Relaxed structures: MgTe

Biaxial strain was applied to MgTe in the (0001) plane. Positive strain is tensile. The atoms and the rest of the lattice relaxed, so that the only stress is the imposed one.

MgTe (P63/mmc), relaxed in AM05 (VASP):
{"group": "P6_3/mmc", "cell": {"a": 4.19, "c": 6.815}, "sites": [["Mg", "2a", 0, 0, 0], ["Te", "2c", "1/3", "2/3", 0.25]]}

MgTe (P63/mmc), +0.5% biaxial strain in the (0001) plane, relaxed in r2SCAN (our DFT code):
{"group": "P6_3/mmc", "cell": {"a": 4.229, "c": 6.847}, "sites": [["Mg", "2a", 0, 0, 0], ["Te", "2c", "1/3", "2/3", 0.25]]}

MgTe (P63/mmc), +0.5% biaxial strain in the (0001) plane, relaxed in PBEsol (our DFT code):
{"group": "P6_3/mmc", "cell": {"a": 4.2, "c": 6.794}, "sites": [["Mg", "2a", 0, 0, 0], ["Te", "2c", "1/3", "2/3", 0.25]]}

MgTe (P63/mmc), +0.5% biaxial strain in the (0001) plane, relaxed in AM05 (VASP):
{"group": "P6_3/mmc", "cell": {"a": 4.21, "c": 6.795}, "sites": [["Mg", "2a", 0, 0, 0], ["Te", "2c", "1/3", "2/3", 0.25]]}

MgTe (P63/mmc), +0.5% biaxial strain in the (0001) plane, relaxed in r2SCAN+D3(BJ)-ATM (our DFT code):
{"group": "P6_3/mmc", "cell": {"a": 4.206, "c": 6.808}, "sites": [["Mg", "2a", 0, 0, 0], ["Te", "2c", "1/3", "2/3", 0.25]]}

MgTe (P63/mmc), +1% biaxial strain in the (0001) plane, relaxed in r2SCAN (our DFT code):
{"group": "P6_3/mmc", "cell": {"a": 4.25, "c": 6.829}, "sites": [["Mg", "2a", 0, 0, 0], ["Te", "2c", "1/3", "2/3", 0.25]]}

MgTe (P63/mmc), +1% biaxial strain in the (0001) plane, relaxed in PBEsol (our DFT code):
{"group": "P6_3/mmc", "cell": {"a": 4.221, "c": 6.775}, "sites": [["Mg", "2a", 0, 0, 0], ["Te", "2c", "1/3", "2/3", 0.25]]}

MgTe (P63/mmc), +1% biaxial strain in the (0001) plane, relaxed in AM05 (VASP):
{"group": "P6_3/mmc", "cell": {"a": 4.231, "c": 6.776}, "sites": [["Mg", "2a", 0, 0, 0], ["Te", "2c", "1/3", "2/3", 0.25]]}

MgTe (P63/mmc), +1% biaxial strain in the (0001) plane, relaxed in r2SCAN+D3(BJ)-ATM (our DFT code):
{"group": "P6_3/mmc", "cell": {"a": 4.226, "c": 6.791}, "sites": [["Mg", "2a", 0, 0, 0], ["Te", "2c", "1/3", "2/3", 0.25]]}

MgTe (P63/mmc), +1.5% biaxial strain in the (0001) plane, relaxed in r2SCAN (our DFT code):
{"group": "P6_3/mmc", "cell": {"a": 4.271, "c": 6.812}, "sites": [["Mg", "2a", 0, 0, 0], ["Te", "2c", "1/3", "2/3", 0.25]]}

MgTe (P63/mmc), +1.5% biaxial strain in the (0001) plane, relaxed in AM05 (VASP):
{"group": "P6_3/mmc", "cell": {"a": 4.252, "c": 6.756}, "sites": [["Mg", "2a", 0, 0, 0], ["Te", "2c", "1/3", "2/3", 0.25]]}

MgTe (P63/mmc), +1.5% biaxial strain in the (0001) plane, relaxed in r2SCAN+D3(BJ)-ATM (our DFT code):
{"group": "P6_3/mmc", "cell": {"a": 4.247, "c": 6.773}, "sites": [["Mg", "2a", 0, 0, 0], ["Te", "2c", "1/3", "2/3", 0.25]]}

MgTe (P63/mmc), +1.5% biaxial strain in the (0001) plane, other dimensions held, relaxed in r2SCAN (our DFT code):
{"group": "P6_3/mmc", "cell": {"a": 4.271, "c": 6.865}, "sites": [["Mg", "2a", 0, 0, 0], ["Te", "2c", "1/3", "2/3", 0.25]]}

MgTe (P63/mmc), +1.5% biaxial strain in the (0001) plane, other dimensions held, relaxed in PBEsol (our DFT code):
{"group": "P6_3/mmc", "cell": {"a": 4.242, "c": 6.814}, "sites": [["Mg", "2a", 0, 0, 0], ["Te", "2c", "1/3", "2/3", 0.25]]}

MgTe (P63/mmc), +1.5% biaxial strain in the (0001) plane, other dimensions held, relaxed in AM05 (VASP):
{"group": "P6_3/mmc", "cell": {"a": 4.252, "c": 6.815}, "sites": [["Mg", "2a", 0, 0, 0], ["Te", "2c", "1/3", "2/3", 0.25]]}

MgTe (P63/mmc), +1.5% biaxial strain in the (0001) plane, other dimensions held, relaxed in r2SCAN+D3(BJ)-ATM (our DFT code):
{"group": "P6_3/mmc", "cell": {"a": 4.247, "c": 6.827}, "sites": [["Mg", "2a", 0, 0, 0], ["Te", "2c", "1/3", "2/3", 0.25]]}
